Computed properties of LuIn2Te2S2 (Cm)

LuIn2Te2S2 was built from Sc3Te2S2 (C2/m) by replacing 66.7% of the Sc by In in an ordered pattern, then replacing Sc by Lu.

The DFT code relaxed the cell in r2SCAN, with the DFT code's soft PAW datasets, plane waves to 500 eV, Gaussian smearing of 0.1 eV. A copy was also relaxed with PBEsol and the machine-learned potential PET-OMAD-S.

Computing times, on virtual CPUs of a shared AMD EPYC server
Method | k-points | One run
r2SCAN | 11×11×6 | 3.1 min on 2 CPUs
PBEsol | 11×11×6 | 3.3 min on 1 CPU
r2SCAN+SOC | 11×11×6 | 2.7 min on 8 CPUs
HSE06 | 9×9×5 | 1.8 min on 12 CPUs
HISS | 9×9×5 | 99 s on 12 CPUs
PET-OMAD-S | n/a | under 1 s on 1 CPU
One run is the wall time to compute the 7-atom cell from scratch, at fixed geometry with those k-points, plus any analysis of its bands, orbitals and charges, which differs between methods.

A machine-learned potential finds that this structure, once disturbed, distorts and gains at least 21 meV per atom. The formation energy's elemental references include the S8 molecule. The density of states is a broadened average over interpolated bands, and can be 20% or more from the value at the Fermi level itself.

The crystal is monoclinic, Cm (No. 8), with a = 13.576 Å, b = 4.058 Å, c = 7.214 Å, β = 99.1°. Its sites are S 2a (0.6324, 0, 0.896), 2a (0.3576, 0, 0.107); In 2a (0.0119, 0, 0.997), 2a (0.2482, 0, 0.762); Lu 2a (0.7548, 0, 0.225); Te 2a (0.8743, 0, 0.634), 2a (0.1207, 0, 0.379).

Property | Method and value
Formation energy (eV/atom) | r2SCAN gives −0.961, PBEsol gives −0.779, PET-OMAD-S gives −0.734
Volume per atom (Å³) | r2SCAN gives 28.03, PBEsol gives 26.85, PET-OMAD-S gives 26.67
Density of states at E_F (states/eV per atom) | r2SCAN gives 0.30, PBEsol gives 0.33
Highest phonon at Γ (cm⁻¹) | r2SCAN gives 241, PBEsol gives 237, PET-OMAD-S gives 238

It has no band gap in r2SCAN, and the states at the Fermi level are mainly In s and Te p. It has none in HSE06 or HISS either.

At 0 K, r2SCAN finds no imaginary vibration at the zone centre, though PET-OMAD-S finds almost no stiffness against one strain.